Crystal record: Al2B2P3N (Pm)

This crystal was modelled from AlBN2 (Pmc21; itself made from BN by substitution) by replacing 75% of the N by P in an ordered pattern.

The geometry is from PBEsol (GPAW, 850 eV cutoff) under symmetry constraints.

Computing times, on virtual CPUs of a shared server
Method | k-points | One run
PBEsol (GPAW) | 13×7×8 | 3.1 min on 8 CPUs
SCAN (VASP) | 13×7×8 | not given
One run is the wall time to compute the 8-atom cell from scratch, at fixed geometry with those k-points, plus any analysis of its bands, orbitals and charges, which differs between methods.

The density of states is a broadened average over interpolated bands, and can be 20% or more from the value at the Fermi level itself. The formation energy's elemental references include orthorhombic P.

data_Al2B2P3N
_symmetry_space_group_name_H-M 'Pm'
_symmetry_Int_Tables_number 6
_cell_length_a 5.441
_cell_length_b 3.302
_cell_length_c 6.016
_cell_angle_alpha 90
_cell_angle_beta 90.26
_cell_angle_gamma 90
loop_
_atom_site_label
_atom_site_fract_x
_atom_site_fract_y
_atom_site_fract_z
B1 0.0223 0.5 0.8948
B2 0.4419 0.5 0.1458
P1 0.6533 0.5 0.8821
P2 0.0958 0 0.7072
P3 0.5891 0 0.2865
N1 0.1478 0.5 0.135
Al1 0.5165 0 0.6595
Al2 0.0334 0 0.2891

Formation energy (eV/atom): PBEsol gives −0.376
Volume per atom (Å³): PBEsol gives 13.51
Density of states within 0.4 eV of E_F (states/eV per atom): PBEsol gives 0.09

It has no band gap in PBEsol.

Its PBEsol energy of mixing from AlBN2 and AlBP2 in the Pmc21 structure is +135 meV/atom.